Relaxed structures: MgSiO3

A uniaxial stress strained MgSiO3 along [001]. Positive strain is tensile. The atoms and the rest of the lattice relaxed, so that the only stress is the imposed one.

MgSiO3 (C2/c), relaxed in PBE (GPAW):
{"group": "C2/c", "cell": {"a": 10.218, "b": 8.86, "c": 5.386, "beta": 112.78}, "sites": [["Mg", "4e", 0, 0.0999, 0.75], ["Mg", "4e", 0, 0.2611, 0.25], ["O", "8f", 0.1177, 0.093, 0.1639], ["O", "8f", 0.1208, 0.2537, 0.6558], ["O", "8f", 0.1517, 0.4689, 0.3784], ["Si", "8f", 0.2083, 0.4101, 0.7019]]}

MgSiO3 (C2/c), -2% uniaxial strain along [001], relaxed in PBE (GPAW):
{"group": "C2/c", "cell": {"a": 10.199, "b": 8.927, "c": 5.278, "beta": 112.19}, "sites": [["Mg", "4e", 0, 0.0992, 0.75], ["Mg", "4e", 0, 0.2622, 0.25], ["O", "8f", 0.1177, 0.093, 0.1655], ["O", "8f", 0.1216, 0.2543, 0.6598], ["O", "8f", 0.1515, 0.4655, 0.371], ["Si", "8f", 0.2088, 0.4093, 0.7001]]}

MgSiO3 (C2/c), -1% uniaxial strain along [001], relaxed in PBE (GPAW):
{"group": "C2/c", "cell": {"a": 10.208, "b": 8.893, "c": 5.332, "beta": 112.48}, "sites": [["Mg", "4e", 0, 0.0995, 0.75], ["Mg", "4e", 0, 0.2617, 0.25], ["O", "8f", 0.1177, 0.093, 0.1646], ["O", "8f", 0.1212, 0.254, 0.6578], ["O", "8f", 0.1515, 0.4674, 0.375], ["Si", "8f", 0.2085, 0.4097, 0.7012]]}

MgSiO3 (C2/c), +1% uniaxial strain along [001], relaxed in PBE (GPAW):
{"group": "C2/c", "cell": {"a": 10.228, "b": 8.828, "c": 5.44, "beta": 113.07}, "sites": [["Mg", "4e", 0, 0.1004, 0.75], ["Mg", "4e", 0, 0.2606, 0.25], ["O", "8f", 0.1177, 0.093, 0.1633], ["O", "8f", 0.1203, 0.2536, 0.6539], ["O", "8f", 0.1519, 0.4704, 0.3815], ["Si", "8f", 0.2081, 0.4106, 0.7025]]}

MgSiO3 (C2/c), +2% uniaxial strain along [001], relaxed in PBE (GPAW):
{"group": "C2/c", "cell": {"a": 10.238, "b": 8.797, "c": 5.493, "beta": 113.35}, "sites": [["Mg", "4e", 0, 0.101, 0.75], ["Mg", "4e", 0, 0.26, 0.25], ["O", "8f", 0.1177, 0.0929, 0.1629], ["O", "8f", 0.1197, 0.2537, 0.6519], ["O", "8f", 0.1521, 0.4717, 0.3842], ["Si", "8f", 0.2079, 0.4112, 0.7029]]}

MgSiO3 (C2/c), +2% uniaxial strain along [001], other dimensions held, relaxed in PBE (GPAW):
{"group": "C2/c", "cell": {"a": 10.249, "b": 8.86, "c": 5.493, "beta": 113.18}, "sites": [["Mg", "4e", 0, 0.1019, 0.75], ["Mg", "4e", 0, 0.2591, 0.25], ["O", "8f", 0.1179, 0.0931, 0.1626], ["O", "8f", 0.1194, 0.2547, 0.651], ["O", "8f", 0.1526, 0.4725, 0.3853], ["Si", "8f", 0.2078, 0.4113, 0.7029]]}
